Relaxed structures from a DFT study of Ta on Si's site in GeSi (F-43m); ordered model, Ta relaxed off the site, like an interstitial beside a vacancy

They can include metastable forms, forms that only their symmetry keeps from distorting, and reference structures, such as a clean host or a free molecule. Many lattices were held, and may come from another functional.

A supercell with the defect (32 Ge, 31 Si and 1 Ta atoms, charge +1), relaxed in r2SCAN:
64
Lattice="0 11.1066 0 -11.1066 0 0 0 0 11.1066" pbc="T T T"
Ge -2.718 2.733 0.038
Ge -5.58 11.098 0.001
Ge -8.405 2.703 0.054
Ge -10.873 10.994 0.234
Si -7.078 9.775 1.341
Si -4.161 1.359 1.387
Si -6.85 4.237 1.402
Si -1.374 4.171 1.424
Si -9.739 6.94 1.368
Si -4.202 6.974 1.394
Si -1.394 9.661 1.379
Ge -8.9 0.076 2.207
Ta -8.459 2.628 2.648
Ge -11.053 2.703 2.701
Ge -5.63 8.398 2.74
Ge -5.468 2.803 2.807
Ge -8.315 5.626 2.791
Ge -2.805 5.566 2.772
Ge -0.046 8.276 2.791
Ge -2.756 11.09 2.765
Si -9.765 9.775 4.028
Si -1.37 1.396 4.149
Si -4.172 9.715 4.133
Si -6.929 1.379 4.178
Si -4.139 4.2 4.208
Si -1.431 6.926 4.173
Si -6.922 6.986 4.184
Si -9.704 4.237 4.257
Ge -8.366 8.398 5.477
Ge 0.001 11.098 5.526
Ge -8.299 2.803 5.638
Ge -2.763 2.764 5.559
Ge -5.542 5.585 5.564
Ge -0.075 5.574 5.615
Ge -2.79 8.346 5.56
Ge -5.528 11.069 5.578
Si -9.719 1.359 6.946
Si -9.713 6.973 6.905
Si -6.973 9.715 6.935
Si -1.386 9.731 6.939
Si -4.13 1.385 6.977
Si -1.381 4.103 6.996
Si -6.899 4.2 6.968
Si -4.15 6.949 6.956
Ge -5.548 2.764 8.344
Ge -2.769 5.54 8.338
Ge -8.334 5.566 8.302
Ge -5.546 8.346 8.316
Ge -0.018 8.316 8.309
Ge -2.701 0.008 8.406
Ge -11.069 2.733 8.389
Ge -8.342 11.09 8.351
Si -6.958 1.396 9.736
Si -4.11 4.103 9.726
Si -9.683 4.171 9.733
Si -6.934 6.926 9.675
Si -1.388 6.929 9.719
Si -9.727 9.661 9.712
Si -4.168 9.73 9.721
Si -1.223 1.314 9.883
Ge -5.492 5.574 11.031
Ge -0.004 5.534 11.102
Ge -8.315 8.276 11.061
Ge -2.797 8.316 11.088

A supercell with the defect (108 Ge, 107 Si and 1 Ta atoms, charge +1), relaxed in r2SCAN:
216
Lattice="0 16.6599 0 -16.6599 0 0 0 0 16.6599" pbc="T T T"
Ge -2.722 2.745 0.03
Ge -8.328 2.764 0.001
Ge -5.536 5.53 -0.001
Ge 0.001 5.545 0
Ge -5.543 16.655 0.001
Ge -13.965 2.701 0.057
Ge -16.422 16.54 0.237
Si -12.646 15.321 1.338
Si -9.731 1.368 1.374
Si -4.15 1.376 1.395
Si -6.937 4.152 1.387
Si -1.366 4.169 1.421
Si -12.402 4.251 1.401
Si -9.706 6.95 1.397
Si -4.174 6.941 1.386
Si -15.286 6.956 1.375
Si -12.496 9.724 1.384
Si -6.962 9.728 1.389
Si -1.401 9.713 1.381
Si -15.287 12.481 1.373
Si -9.76 12.533 1.379
Si -4.181 12.477 1.388
Si -1.396 15.209 1.378
Si -6.941 15.269 1.383
Ge -14.473 0.075 2.186
Ta -14.015 2.639 2.646
Ge -16.602 2.701 2.694
Ge -11.198 13.94 2.738
Ge -8.33 0.001 2.77
Ge -11.019 2.821 2.804
Ge -5.548 2.766 2.773
Ge -13.862 5.637 2.797
Ge -8.308 5.562 2.771
Ge -2.788 5.554 2.779
Ge -11.099 8.346 2.769
Ge -5.566 8.335 2.772
Ge -0.005 8.341 2.776
Ge -13.894 11.106 2.765
Ge -8.356 11.137 2.765
Ge -2.798 11.086 2.775
Ge -0.055 13.814 2.784
Ge -5.553 13.884 2.773
Ge -2.758 16.637 2.762
Si -15.322 15.321 4.015
Si -1.373 1.395 4.142
Si -1.416 6.965 4.149
Si -12.515 12.509 4.146
Si -9.742 15.264 4.123
Si -12.492 1.402 4.169
Si -6.939 1.382 4.163
Si -9.675 4.209 4.202
Si -4.173 4.163 4.165
Si -12.459 6.976 4.201
Si -6.939 6.951 4.17
Si -15.276 9.724 4.164
Si -9.719 9.735 4.163
Si -4.185 9.714 4.166
Si -6.952 12.503 4.158
Si -1.419 12.45 4.179
Si -4.158 15.268 4.162
Si -15.259 4.251 4.258
Ge -2.783 2.766 5.533
Ge -11.121 11.122 5.539
Ge -13.921 13.94 5.462
Ge -8.349 13.889 5.54
Ge -0.002 16.646 5.513
Ge -5.551 16.653 5.549
Ge -13.855 2.821 5.64
Ge -8.312 2.775 5.561
Ge -11.083 5.577 5.577
Ge -5.555 5.553 5.555
Ge -0.074 5.605 5.6
Ge -13.89 8.346 5.56
Ge -8.328 8.345 5.55
Ge -2.792 8.339 5.565
Ge -5.562 11.116 5.551
Ge -0.009 11.096 5.563
Ge -2.778 13.878 5.554
Ge -11.107 16.627 5.552
Si -15.286 1.368 6.929
Si -9.725 1.403 6.935
Si -4.164 1.381 6.938
Si -4.169 6.935 6.948
Si -12.497 9.735 6.941
Si -6.941 9.725 6.943
Si -15.281 12.533 6.9
Si -9.729 12.497 6.932
Si -4.171 12.498 6.943
Si -12.538 15.264 6.919
Si -6.952 15.272 6.931
Si -1.386 15.276 6.931
Si -1.41 4.134 6.953
Si -12.459 4.209 6.985
Si -6.932 4.165 6.956
Si -15.263 6.95 6.954
Si -9.701 6.965 6.959
Si -1.394 9.713 6.955
Ge -13.889 0.001 8.329
Ge -11.098 2.775 8.348
Ge -5.543 2.77 8.337
Ge 0.001 2.764 8.331
Ge -2.782 5.546 8.34
Ge -8.322 5.557 8.338
Ge -11.109 8.345 8.331
Ge -5.554 8.331 8.331
Ge -0.012 8.322 8.341
Ge -13.894 11.137 8.303
Ge -8.335 11.112 8.325
Ge -2.783 11.11 8.334
Ge -11.119 13.889 8.31
Ge -5.563 13.886 8.326
Ge -0.004 13.89 8.322
Ge -8.329 16.658 8.33
Ge -2.775 16.657 8.326
Ge -13.889 5.562 8.351
Si -12.498 1.382 9.722
Si -6.927 1.384 9.733
Si -1.388 1.377 9.725
Si -4.157 4.149 9.737
Si -15.274 4.152 9.724
Si -9.705 4.165 9.728
Si -6.934 6.94 9.726
Si -1.388 6.921 9.733
Si -12.491 6.951 9.722
Si -15.272 9.728 9.699
Si -9.718 9.725 9.719
Si -4.165 9.714 9.721
Si -12.503 12.503 9.709
Si -6.946 12.494 9.715
Si -1.391 12.5 9.716
Si -15.277 15.269 9.72
Si -9.73 15.272 9.708
Si -4.168 15.27 9.715
Ge -13.886 2.766 11.112
Ge -8.322 2.77 11.117
Ge -2.76 2.764 11.129
Ge -5.547 5.547 11.112
Ge 0 5.53 11.123
Ge -11.104 5.553 11.104
Ge -13.887 8.335 11.093
Ge -8.328 8.331 11.105
Ge -2.779 8.319 11.107
Ge -11.108 11.116 11.097
Ge -5.556 11.105 11.104
Ge -0.006 11.099 11.093
Ge -13.886 13.884 11.106
Ge -8.333 13.886 11.096
Ge -2.781 13.887 11.107
Ge -11.11 16.653 11.108
Ge -5.524 16.657 11.135
Ge 0.001 16.655 11.116
Si -15.265 1.376 12.51
Si -9.722 1.381 12.496
Si -6.924 4.149 12.504
Si -1.37 4.134 12.534
Si -12.496 4.163 12.487
Si -15.274 6.941 12.487
Si -9.712 6.935 12.492
Si -4.158 6.927 12.503
Si -12.495 9.714 12.476
Si -6.94 9.714 12.495
Si -1.392 9.71 12.488
Si -15.273 12.477 12.48
Si -9.718 12.498 12.489
Si -4.169 12.493 12.492
Si -12.499 15.268 12.502
Si -6.945 15.27 12.493
Si -1.387 15.265 12.505
Si -4.109 1.369 12.551
Ge -16.629 2.745 13.937
Ge -11.126 2.766 13.876
Ge -5.53 2.764 13.899
Ge -8.32 5.546 13.877
Ge -2.767 5.538 13.892
Ge -13.88 5.554 13.871
Ge -11.095 8.339 13.867
Ge -5.552 8.319 13.88
Ge -0.004 8.322 13.877
Ge -13.884 11.086 13.862
Ge -8.325 11.11 13.876
Ge -2.785 11.095 13.874
Ge -11.105 13.878 13.881
Ge -5.552 13.887 13.879
Ge -0.008 13.853 13.862
Ge -13.897 16.637 13.901
Ge -8.333 16.657 13.885
Ge -2.681 0 13.978
Si -12.511 6.965 15.244
Si -12.481 12.45 15.242
Si -12.518 1.395 15.288
Si -6.936 1.377 15.273
Si -9.708 4.134 15.25
Si -4.127 4.134 15.291
Si -15.239 4.169 15.295
Si -6.928 6.921 15.273
Si -1.387 6.936 15.274
Si -15.28 9.713 15.259
Si -9.706 9.713 15.267
Si -4.172 9.71 15.269
Si -6.945 12.5 15.27
Si -1.399 12.478 15.261
Si -15.282 15.209 15.264
Si -9.73 15.276 15.274
Si -4.156 15.265 15.274
Si -1.215 1.324 15.446
Ge -11.059 5.605 16.585
Ge -8.318 8.322 16.647
Ge -0.01 11.093 16.649
Ge -13.876 13.814 16.604
Ge -13.883 8.341 16.655
Ge -2.782 8.322 16.655
Ge -11.096 11.096 16.65
Ge -5.566 11.099 16.654
Ge -8.337 13.89 16.655
Ge -2.797 13.853 16.651
Ge -11.146 16.646 16.658

A supercell with the defect (32 Ge, 31 Si and 1 Ta atoms, charge +1), relaxed in HSE06 with r2SCAN's correction to the forces for the k-mesh:
64
Lattice="0 11.0927 0 -11.0927 0 0 0 0 11.0927" pbc="T T T"
Ge -2.717 2.724 0.035
Ge -8.411 2.689 0.058
Ge -10.854 10.97 0.232
Si -7.086 9.766 1.333
Si -4.165 1.354 1.383
Si -6.843 4.229 1.391
Si -1.378 4.161 1.418
Si -9.732 6.923 1.364
Si -4.205 6.963 1.389
Si -1.398 9.642 1.376
Ge -8.919 0.089 2.171
Ta -8.445 2.631 2.653
Ge -11.033 2.691 2.684
Ge -5.634 8.39 2.729
Ge -5.469 2.799 2.801
Ge -8.306 5.612 2.784
Ge -2.808 5.555 2.763
Ge -0.049 8.26 2.784
Ge -2.755 11.074 2.756
Si -9.759 9.765 4.009
Si -1.372 1.39 4.138
Si -4.174 9.698 4.122
Si -6.933 1.366 4.169
Si -4.142 4.191 4.201
Si -1.439 6.912 4.163
Si -6.92 6.973 4.175
Si -9.694 4.228 4.259
Ge -2.763 2.758 5.545
Ge -2.792 8.333 5.547
Ge -8.362 8.389 5.458
Ge -0.002 11.081 5.512
Ge -8.289 2.799 5.63
Ge -5.539 5.578 5.553
Ge -0.085 5.564 5.604
Ge -5.524 11.051 5.568
Si -9.712 1.352 6.932
Si -4.15 6.936 6.945
Si -9.707 6.962 6.889
Si -6.972 9.697 6.922
Si -1.39 9.714 6.926
Si -4.129 1.38 6.967
Si -1.386 4.091 6.986
Si -6.892 4.193 6.957
Ge -5.547 2.757 8.331
Ge -2.77 5.529 8.322
Ge -8.329 5.555 8.285
Ge -5.543 8.334 8.3
Ge -0.023 8.301 8.292
Ge -8.336 11.072 8.335
Ge -2.698 0.005 8.393
Ge -11.058 2.725 8.373
Si -6.96 1.389 9.723
Si -4.108 4.09 9.71
Si -9.678 4.16 9.718
Si -6.932 6.913 9.657
Si -1.392 6.915 9.703
Si -9.718 9.639 9.694
Si -4.169 9.715 9.706
Si -1.222 1.307 9.872
Ge -5.485 5.567 11.006
Ge -8.309 8.26 11.042
Ge -0.009 5.523 11.083
Ge -2.797 8.304 11.068
Ge -5.58 11.082 11.089

A supercell with the defect (32 Ge, 31 Si and 1 Ta atoms, charge +1), relaxed in PBEsol with r2SCAN's correction to the forces for the k-mesh:
64
Lattice="0 11.1205 0 -11.1205 0 0 0 0 11.1205" pbc="T T T"
Ge -2.733 2.73 0.027
Ge -8.468 2.66 0.086
Ge -10.867 11.086 0.245
Si -4.178 1.355 1.385
Si -6.871 4.235 1.379
Si -1.375 4.154 1.418
Si -9.759 6.943 1.366
Si -4.206 6.978 1.391
Si -1.38 9.696 1.357
Si -7.088 9.789 1.352
Ge -8.856 0.127 2.255
Ge -11.039 2.665 2.653
Ta -8.429 2.684 2.692
Ge -5.641 8.399 2.738
Ge -5.497 2.788 2.812
Ge -8.335 5.624 2.792
Ge -2.809 5.56 2.765
Ge -0.039 8.303 2.783
Ge -2.757 11.102 2.756
Si -9.76 9.796 4.032
Si -1.364 1.397 4.134
Si -4.177 9.718 4.124
Si -6.964 1.318 4.167
Si -9.752 4.228 4.248
Si -4.156 4.195 4.203
Si -1.435 6.938 4.16
Si -6.937 6.984 4.185
Ge -2.769 2.76 5.547
Ge -8.382 8.399 5.479
Ge -0.002 11.108 5.525
Ge -8.316 2.796 5.63
Ge -5.554 5.585 5.566
Ge -0.092 5.587 5.623
Ge -2.797 8.351 5.56
Ge -5.531 11.063 5.588
Si -9.74 1.357 6.948
Si -9.729 6.979 6.916
Si -6.994 9.716 6.943
Si -1.393 9.74 6.939
Si -4.144 1.387 6.978
Si -1.395 4.1 6.997
Si -6.919 4.196 6.967
Si -4.162 6.952 6.96
Ge -2.78 5.543 8.342
Ge -8.357 5.56 8.311
Ge -0.026 8.33 8.323
Ge -5.558 8.352 8.323
Ge -2.714 0.006 8.404
Ge -11.093 2.733 8.392
Ge -5.576 2.756 8.351
Ge -8.364 11.097 8.358
Si -4.127 4.096 9.726
Si -6.96 6.937 9.684
Si -1.396 6.931 9.728
Si -9.761 9.691 9.738
Si -4.179 9.741 9.727
Si -6.994 1.39 9.757
Si -9.702 4.156 9.75
Si -1.241 1.31 9.882
Ge -5.497 5.586 11.028
Ge -0.012 5.533 11.11
Ge -8.34 8.296 11.079
Ge -2.797 8.332 11.097
Ge -5.595 11.107 11.115
